Relaxed structures: MgZnO2

One point defect at a time was put into MgZnO2: O vacancy (site 6 of 6); Zn vacancy (site 1 of 3); Zn vacancy (site 2 of 3). The perfect cell has 36 atoms. Its lattice was held, and the atoms relaxed.

MgZnO2 (P3m1), relaxed in PBEsol (VASP):
{"group": "P3m1", "cell": {"a": 3.23, "c": 15.777}, "sites": [["Mg", "1a", 0, 0, 0.0004], ["Mg", "1b", "1/3", "2/3", 0.1675], ["Mg", "1c", "2/3", "1/3", 0.3349], ["O", "1a", 0, 0, 0.3741], ["O", "1a", 0, 0, 0.8751], ["O", "1b", "1/3", "2/3", 0.042], ["O", "1b", "1/3", "2/3", 0.5411], ["O", "1c", "2/3", "1/3", 0.2094], ["O", "1c", "2/3", "1/3", 0.7076], ["Zn", "1a", 0, 0, 0.4991], ["Zn", "1b", "1/3", "2/3", 0.6662], ["Zn", "1c", "2/3", "1/3", 0.8326]]}

A neutral O vacancy (site 6 of 6) in MgZnO2 (P3m1), 36-atom cell, relaxed in PBEsol (VASP):
{"group": "P31m", "cell": {"a": 5.595, "c": 15.777}, "sites": [["Mg", "1a", 0, 0, 0.0001], ["Mg", "2b", "1/3", "2/3", 0.0026], ["Mg", "3c", 0, 0.3331, 0.6651], ["Mg", "3c", 0, 0.6664, 0.8333], ["O", "1a", 0, 0, 0.6255], ["O", "2b", "1/3", "2/3", 0.1278], ["O", "2b", "1/3", "2/3", 0.6259], ["O", "3c", 0, 0.3311, 0.2907], ["O", "3c", 0, 0.3331, 0.7915], ["O", "3c", 0, 0.6662, 0.4578], ["O", "3c", 0, 0.6674, 0.9598], ["Zn", "1a", 0, 0, 0.4996], ["Zn", "2b", "1/3", "2/3", 0.5002], ["Zn", "3c", 0, 0.3023, 0.1655], ["Zn", "3c", 0, 0.6643, 0.332]]}

A neutral Zn vacancy (site 1 of 3) in MgZnO2 (P3m1), 36-atom cell, spin-polarized, relaxed in PBEsol (VASP):
{"group": "P31m", "cell": {"a": 5.595, "c": 15.777}, "sites": [["Mg", "1a", 0, 0, 0.9989], ["Mg", "2b", "1/3", "2/3", 0.9984], ["Mg", "3c", 0, 0.3346, 0.6655], ["Mg", "3c", 0, 0.6688, 0.8321], ["O", "1a", 0, 0, 0.1245], ["O", "1a", 0, 0, 0.6407], ["O", "2b", "1/3", "2/3", 0.1243], ["O", "2b", "1/3", "2/3", 0.6259], ["O", "3c", 0, 0.3314, 0.2909], ["O", "3c", 0, 0.3365, 0.792], ["O", "3c", 0, 0.6224, 0.4544], ["O", "3c", 0, 0.6672, 0.9582], ["Zn", "2b", "1/3", "2/3", 0.5032], ["Zn", "3c", 0, 0.3333, 0.1661], ["Zn", "3c", 0, 0.6687, 0.3345]]}

A neutral Zn vacancy (site 2 of 3) in MgZnO2 (P3m1), 36-atom cell, spin-polarized, relaxed in PBEsol (VASP):
{"group": "P31m", "cell": {"a": 5.595, "c": 15.777}, "sites": [["Mg", "1a", 0, 0, 0.832], ["Mg", "2b", "1/3", "2/3", 0.8319], ["Mg", "3c", 0, 0.3331, 0.999], ["Mg", "3c", 0, 0.6677, 0.6647], ["O", "1a", 0, 0, 0.4685], ["O", "1a", 0, 0, 0.9573], ["O", "2b", "1/3", "2/3", 0.4602], ["O", "2b", "1/3", "2/3", 0.9575], ["O", "3c", 0, 0.3315, 0.1242], ["O", "3c", 0, 0.3352, 0.626], ["O", "3c", 0, 0.6242, 0.2891], ["O", "3c", 0, 0.6669, 0.7903], ["Zn", "2b", "1/3", "2/3", 0.336], ["Zn", "3c", 0, 0.3296, 0.5004], ["Zn", "3c", 0, 0.6689, 0.1688]]}
